Hexagonal SrAg3 from first principles

SrAg3 was built from SrCu3 (R-3m) by replacing Cu by Ag, then relaxing it anew from a structure of space group P63/mmc.

Method
We optimised the atoms and lattice with plane-wave r2SCAN in our DFT code, keeping the symmetry. For comparison we relaxed it with the hybrid HSE06 (our DFT code) and PBEsol (our DFT code).

Computing times, on virtual CPUs of a shared AMD EPYC server
Method | k-points | One run
r2SCAN (our DFT code) | 9×9×3 | 47 s on 1 CPU
r2SCAN (VASP) | 9×9×3 | not given
PBEsol (our DFT code) | 9×9×3 | 26 s on 1 CPU
r2SCAN+SOC (our DFT code) | 9×9×3 | 56 s on 2 CPUs
HSE06 (our DFT code) | 9×9×3 | 51 s on 8 CPUs
RPA@r2SCAN (VASP) | n/a | not given
One run is the wall time to compute the 8-atom cell from scratch, at fixed geometry with those k-points, plus any analysis of its bands, orbitals and charges, which differs between methods. The RPA's time for a cell covers about twenty starts of its program, on the primitive cell and several k-meshes, which count as one run.

HSE06 tends to make a metal's bands too wide and its moments too large, so a GGA is often nearer to measurement. The density of states is a broadened average over interpolated bands, and can be 20% or more from the value at the Fermi level itself.

Properties
Formation energy (eV/atom): r2SCAN gives −0.198, HSE06 gives −0.188, PBEsol gives −0.179
Volume per atom (Å³): r2SCAN gives 24.50, HSE06 gives 25.40, PBEsol gives 23.60
Bulk modulus (GPa): PBEsol gives 44
Density of states at E_F (states/eV per atom): r2SCAN gives 0.30, HSE06 gives 0.29, PBEsol gives 0.32
Shear modulus (GPa): PBEsol gives 18
Debye temperature from elasticity (K): PBEsol gives 183

It has no band gap in r2SCAN, and the states at the Fermi level are mainly Ag s and Ag p. It has none in HSE06 either. With 12×12×4 k-points in place of 9×9×3, r2SCAN gives a density of states at E_F of 0.33 states/eV per atom.

Stability
At 0 K, PBEsol finds no imaginary vibration at the zone centre. In r2SCAN another structure, of space group Pnma, lies 9 meV/atom lower. The RPA's numerical error is about 5 meV per atom in a crystal with a clear gap and 15 in one without, or at times three times that, so it doesn't resolve smaller differences. In RPA@r2SCAN (VASP), at the r2SCAN geometry, this crystal's formation energy from the elements is −0.167 eV/atom, and another structure, of space group R-3m, lies 27 meV/atom higher.

Structure
data_SrAg3
_symmetry_space_group_name_H-M 'P63/mmc'
_symmetry_Int_Tables_number 194
_cell_length_a 4.721
_cell_length_b 4.721
_cell_length_c 10.155
_cell_angle_alpha 90
_cell_angle_beta 90
_cell_angle_gamma 120
loop_
_atom_site_label
_atom_site_fract_x
_atom_site_fract_y
_atom_site_fract_z
Ag1 0 0 0
Ag2 0.6667 0.3333 0.0649
Sr1 0.3333 0.6667 0.25